Relaxed structures: Au3Cu2Ge

Films of Au3Cu2Ge with (110) faces were cut to different thicknesses. Each has the bulk's composition, and bare surfaces. Indices refer to the conventional cell of the ordered crystal (P4/mmm). The in-plane lattice was held at the bulk's, and all atoms relaxed.

Au3Cu2Ge (P4/mmm), relaxed in PBEsol:
{"group": "P4/mmm", "cell": {"a": 3.116, "c": 9.477}, "sites": [["Au", "1c", 0.5, 0.5, 0], ["Au", "2h", 0.5, 0.5, 0.312], ["Cu", "2g", 0, 0, 0.1536], ["Ge", "1b", 0, 0, 0.5]]}

The (110) surface of Au3Cu2Ge (P4/mmm), 4.4 Å film, relaxed in r2SCAN:
12
Lattice="9.5863 0 0 0 4.4359 0 0 0 15.1913" pbc="T T F"
Ge 4.793 2.218 6.097
Au 3.319 0 6.363
Au 6.267 0 6.363
Au 0 0 6.604
Cu 1.792 2.218 6.759
Cu 7.794 2.218 6.759
Cu 1.792 0 8.432
Cu 7.794 0 8.432
Au 0 2.218 8.588
Au 3.319 2.218 8.828
Au 6.267 2.218 8.828
Ge 4.793 0 9.095

The (110) surface of Au3Cu2Ge (P4/mmm), 4.4 Å film, relaxed in PBEsol:
12
Lattice="9.4791 0 0 0 4.4062 0 0 0 15.1913" pbc="T T F"
Ge 4.74 2.203 6.188
Au 0 0 6.53
Au 3.233 0 6.489
Au 6.246 0 6.489
Cu 1.624 2.203 6.69
Cu 7.855 2.203 6.69
Cu 1.624 0 8.501
Cu 7.855 0 8.501
Au 0 2.203 8.661
Au 3.233 2.203 8.702
Au 6.246 2.203 8.702
Ge 4.74 0 9.003

The (110) surface of Au3Cu2Ge (P4/mmm), 6.6 Å film, relaxed in r2SCAN:
18
Lattice="9.5863 0 0 0 4.4359 0 0 0 17.3826" pbc="T T F"
Ge 4.793 2.218 6.246
Au 3.025 0 6.484
Au 6.561 0 6.484
Au 0 0 6.591
Cu 1.532 2.218 6.616
Cu 8.055 2.218 6.616
Cu 1.581 0 8.691
Ge 4.793 0 8.691
Cu 8.005 0 8.691
Au 0 2.218 8.691
Au 3.223 2.218 8.691
Au 6.363 2.218 8.691
Au 0 0 10.791
Cu 1.532 2.218 10.767
Cu 8.055 2.218 10.767
Au 3.025 0 10.898
Au 6.561 0 10.898
Ge 4.793 2.218 11.137

The (110) surface of Au3Cu2Ge (P4/mmm), 6.6 Å film, relaxed in PBEsol:
18
Lattice="9.4791 0 0 0 4.4062 0 0 0 17.3826" pbc="T T F"
Ge 4.74 2.203 6.29
Au 2.999 0 6.511
Au 6.48 0 6.511
Au 0 0 6.606
Cu 1.506 2.203 6.609
Cu 7.974 2.203 6.609
Cu 1.556 0 8.691
Ge 4.74 0 8.691
Cu 7.923 0 8.691
Au 0 2.203 8.691
Au 3.166 2.203 8.691
Au 6.313 2.203 8.691
Au 0 0 10.776
Cu 1.506 2.203 10.774
Cu 7.974 2.203 10.774
Au 2.999 0 10.872
Au 6.48 0 10.872
Ge 4.74 2.203 11.093

The (110) surface of Au3Cu2Ge (P4/mmm), 8.8 Å film, relaxed in r2SCAN:
24
Lattice="9.5863 0 0 0 4.4359 0 0 0 19.5738" pbc="T T F"
Ge 4.793 2.218 6.357
Au 2.908 0 6.474
Au 6.678 0 6.474
Au 0 0 6.559
Cu 1.434 2.218 6.598
Cu 8.153 2.218 6.598
Ge 4.793 0 8.486
Cu 1.55 0 8.716
Cu 8.037 0 8.716
Au 3.126 2.218 8.706
Au 6.46 2.218 8.706
Au 0 2.218 8.774
Au 0 0 10.8
Au 3.126 0 10.868
Au 6.46 0 10.868
Cu 1.55 2.218 10.858
Cu 8.037 2.218 10.858
Ge 4.793 2.218 11.088
Cu 1.434 0 12.976
Cu 8.153 0 12.976
Au 0 2.218 13.015
Au 2.908 2.218 13.099
Au 6.678 2.218 13.099
Ge 4.793 0 13.217

The (110) surface of Au3Cu2Ge (P4/mmm), 8.8 Å film, relaxed in PBEsol:
24
Lattice="9.4791 0 0 0 4.4062 0 0 0 19.5738" pbc="T T F"
Ge 4.74 2.203 6.375
Au 2.912 0 6.504
Au 6.567 0 6.504
Au 0 0 6.587
Cu 1.427 2.203 6.601
Cu 8.052 2.203 6.601
Ge 4.74 0 8.564
Cu 1.532 0 8.719
Cu 7.947 0 8.719
Au 3.082 2.203 8.698
Au 6.397 2.203 8.698
Au 0 2.203 8.773
Au 0 0 10.801
Au 3.082 0 10.876
Au 6.397 0 10.876
Cu 1.532 2.203 10.855
Cu 7.947 2.203 10.855
Ge 4.74 2.203 11.01
Cu 1.427 0 12.973
Cu 8.052 0 12.973
Au 0 2.203 12.987
Au 2.912 2.203 13.07
Au 6.567 2.203 13.07
Ge 4.74 0 13.199
